Relaxed structures: CaCu4In

In CaCu4In, one Ca atom in 4 was replaced by Ti, Sr or Zr. All runs used one cell of 24 atoms, in which the atoms and the lattice relaxed.

CaCu4In (F-43m), relaxed in r2SCAN+SOC:
{"group": "F-43m", "cell": {"a": 7.186}, "sites": [["Ca", "4a", 0, 0, 0], ["Cu", "16e", 0.1243, 0.1243, 0.6243], ["In", "4c", 0.25, 0.25, 0.25]]}

CaCu4In (F-43m), relaxed in HISS:
{"group": "F-43m", "cell": {"a": 7.274}, "sites": [["Ca", "4a", 0, 0, 0], ["Cu", "16e", 0.1241, 0.1241, 0.6241], ["In", "4c", 0.25, 0.25, 0.25]]}

CaCu4In (F-43m), relaxed in HSE06:
{"group": "F-43m", "cell": {"a": 7.284}, "sites": [["Ca", "4a", 0, 0, 0], ["Cu", "16e", 0.1242, 0.1242, 0.6242], ["In", "4c", 0.25, 0.25, 0.25]]}

Ti substituting for Ca in CaCu4In (F-43m), 1 in 4, relaxed in r2SCAN:
{"group": "P-43m", "cell": {"a": 7.112}, "sites": [["Ca", "3c", 0, 0.5, 0.5], ["Cu", "4e", 0.3749, 0.3749, 0.6251], ["Cu", "12i", 0.1209, 0.1209, 0.6324], ["In", "4e", 0.2438, 0.2438, 0.2438], ["Ti", "1a", 0, 0, 0]]}

Ti substituting for Ca in CaCu4In (F-43m), 1 in 4, relaxed in PBEsol:
{"group": "P-43m", "cell": {"a": 7.068}, "sites": [["Ca", "3c", 0, 0.5, 0.5], ["Cu", "4e", 0.3749, 0.3749, 0.6251], ["Cu", "12i", 0.1211, 0.1211, 0.6319], ["In", "4e", 0.2442, 0.2442, 0.2442], ["Ti", "1a", 0, 0, 0]]}

Ti substituting for Ca in CaCu4In (F-43m), 1 in 4, relaxed in r2SCAN+SOC:
{"group": "P-43m", "cell": {"a": 7.111}, "sites": [["Ca", "3c", 0, 0.5, 0.5], ["Cu", "4e", 0.3749, 0.3749, 0.6251], ["Cu", "12i", 0.1209, 0.1209, 0.6324], ["In", "4e", 0.2438, 0.2438, 0.2438], ["Ti", "1a", 0, 0, 0]]}

Ti substituting for Ca in CaCu4In (F-43m), 1 in 4, relaxed in HISS:
{"group": "P-43m", "cell": {"a": 7.183}, "sites": [["Ca", "3c", 0, 0.5, 0.5], ["Cu", "4e", 0.3748, 0.3748, 0.6252], ["Cu", "12i", 0.1209, 0.1209, 0.6322], ["In", "4e", 0.242, 0.242, 0.242], ["Ti", "1a", 0, 0, 0]]}

Ti substituting for Ca in CaCu4In (F-43m), 1 in 4, relaxed in HSE06:
{"group": "P-43m", "cell": {"a": 7.197}, "sites": [["Ca", "3c", 0, 0.5, 0.5], ["Cu", "4e", 0.3748, 0.3748, 0.6252], ["Cu", "12i", 0.1209, 0.1209, 0.6323], ["In", "4e", 0.2424, 0.2424, 0.2424], ["Ti", "1a", 0, 0, 0]]}

Sr substituting for Ca in CaCu4In (F-43m), 1 in 4, relaxed in r2SCAN:
{"group": "P-43m", "cell": {"a": 7.229}, "sites": [["Ca", "3c", 0, 0.5, 0.5], ["Cu", "4e", 0.3759, 0.3759, 0.6241], ["Cu", "12i", 0.1264, 0.1264, 0.6195], ["In", "4e", 0.2544, 0.2544, 0.2544], ["Sr", "1a", 0, 0, 0]]}

Sr substituting for Ca in CaCu4In (F-43m), 1 in 4, relaxed in PBEsol:
{"group": "P-43m", "cell": {"a": 7.175}, "sites": [["Ca", "3c", 0, 0.5, 0.5], ["Cu", "4e", 0.3758, 0.3758, 0.6242], ["Cu", "12i", 0.1262, 0.1262, 0.6201], ["In", "4e", 0.254, 0.254, 0.254], ["Sr", "1a", 0, 0, 0]]}

Sr substituting for Ca in CaCu4In (F-43m), 1 in 4, relaxed in r2SCAN+SOC:
{"group": "P-43m", "cell": {"a": 7.228}, "sites": [["Ca", "3c", 0, 0.5, 0.5], ["Cu", "4e", 0.3759, 0.3759, 0.6241], ["Cu", "12i", 0.1264, 0.1264, 0.6194], ["In", "4e", 0.2545, 0.2545, 0.2545], ["Sr", "1a", 0, 0, 0]]}

Sr substituting for Ca in CaCu4In (F-43m), 1 in 4, relaxed in HISS:
{"group": "P-43m", "cell": {"a": 7.315}, "sites": [["Ca", "3c", 0, 0.5, 0.5], ["Cu", "4e", 0.3761, 0.3761, 0.6239], ["Cu", "12i", 0.1261, 0.1261, 0.6196], ["In", "4e", 0.254, 0.254, 0.254], ["Sr", "1a", 0, 0, 0]]}

Sr substituting for Ca in CaCu4In (F-43m), 1 in 4, relaxed in HSE06:
{"group": "P-43m", "cell": {"a": 7.326}, "sites": [["Ca", "3c", 0, 0.5, 0.5], ["Cu", "4e", 0.376, 0.376, 0.624], ["Cu", "12i", 0.1262, 0.1262, 0.6196], ["In", "4e", 0.2541, 0.2541, 0.2541], ["Sr", "1a", 0, 0, 0]]}

Zr substituting for Ca in CaCu4In (F-43m), 1 in 4, relaxed in r2SCAN:
{"group": "P-43m", "cell": {"a": 7.143}, "sites": [["Ca", "3c", 0, 0.5, 0.5], ["Cu", "4e", 0.375, 0.375, 0.625], ["Cu", "12i", 0.1218, 0.1218, 0.6302], ["In", "4e", 0.2488, 0.2488, 0.2488], ["Zr", "1a", 0, 0, 0]]}

Zr substituting for Ca in CaCu4In (F-43m), 1 in 4, relaxed in PBEsol:
{"group": "P-43m", "cell": {"a": 7.096}, "sites": [["Ca", "3c", 0, 0.5, 0.5], ["Cu", "4e", 0.375, 0.375, 0.625], ["Cu", "12i", 0.1219, 0.1219, 0.63], ["In", "4e", 0.249, 0.249, 0.249], ["Zr", "1a", 0, 0, 0]]}

Zr substituting for Ca in CaCu4In (F-43m), 1 in 4, relaxed in r2SCAN+SOC:
{"group": "P-43m", "cell": {"a": 7.142}, "sites": [["Ca", "3c", 0, 0.5, 0.5], ["Cu", "4e", 0.375, 0.375, 0.625], ["Cu", "12i", 0.1218, 0.1218, 0.6302], ["In", "4e", 0.2488, 0.2488, 0.2488], ["Zr", "1a", 0, 0, 0]]}

Zr substituting for Ca in CaCu4In (F-43m), 1 in 4, relaxed in HISS:
{"group": "P-43m", "cell": {"a": 7.214}, "sites": [["Ca", "3c", 0, 0.5, 0.5], ["Cu", "4e", 0.375, 0.375, 0.625], ["Cu", "12i", 0.1217, 0.1217, 0.6302], ["In", "4e", 0.2472, 0.2472, 0.2472], ["Zr", "1a", 0, 0, 0]]}

Zr substituting for Ca in CaCu4In (F-43m), 1 in 4, relaxed in HSE06:
{"group": "P-43m", "cell": {"a": 7.226}, "sites": [["Ca", "3c", 0, 0.5, 0.5], ["Cu", "4e", 0.375, 0.375, 0.625], ["Cu", "12i", 0.1217, 0.1217, 0.6304], ["In", "4e", 0.2473, 0.2473, 0.2473], ["Zr", "1a", 0, 0, 0]]}
